Monoclinic Ba5Se2I6 from first principles

This crystal was derived from Pb5S2I6 (C2/m) by replacing S by Se, then replacing Pb by Ba.

Structure relaxed by r2SCAN+rVV10 in the program VASP. Also run on that structure: the hybrid HSE06 (VASP). Relaxed separately: rev-vdW-DF2 (VASP).

Computing times, on virtual CPUs of a shared Intel Xeon server
Method | k-points | One run
r2SCAN+rVV10 (VASP) | 6×6×2 | 12 min on 16 CPUs
rev-vdW-DF2 (VASP) | 6×6×2 | 7.3 min on 16 CPUs
HSE06 (VASP) | 4×4×1 | 15 min on 16 CPUs
One run is the wall time to compute the 13-atom cell from scratch, at fixed geometry with those k-points, plus any analysis of its bands, orbitals and charges, which differs between methods.

An atom moved by 1.1 Å as the cell relaxed, so its bonds may not be those that it was built with. Spin-orbit coupling is left out of the properties listed below, though the crystal holds I. The formation energy's elemental references include the I2 molecule.

The crystal is monoclinic (C2/m). Its primitive cell in extended XYZ format, in Å:
13
Lattice="7.6889 -2.4323 -0.3711 7.6889 2.4323 -0.3711 -2.9352 0 16.0831" pbc="T T T"
Se 1.737 0 9.502
Se 10.705 0 5.839
I 1.773 0 2.879
I 10.669 0 12.462
I 5.514 0 0.78
I 6.929 0 14.561
I 6.342 0 4.944
I 6.1 0 10.397
Ba 0 0 0
Ba 1.051 0 6.449
Ba 11.391 0 8.892
Ba 0.472 0 12.239
Ba 11.971 0 3.102

Band gap (eV): r2SCAN+rVV10 gives 2.35, HSE06 gives 2.95, rev-vdW-DF2 gives 2.01
Formation energy (eV/atom): r2SCAN+rVV10 gives −2.237, rev-vdW-DF2 gives −2.033
Volume per atom (Å³): r2SCAN+rVV10 gives 45.87, rev-vdW-DF2 gives 45.50
Harmonic-mean electron mass (m_e): r2SCAN+rVV10 gives 0.835, rev-vdW-DF2 gives 0.844

In r2SCAN+rVV10 the gap is indirect; the valence edge is mainly Se p; the conduction edge is mainly Ba d.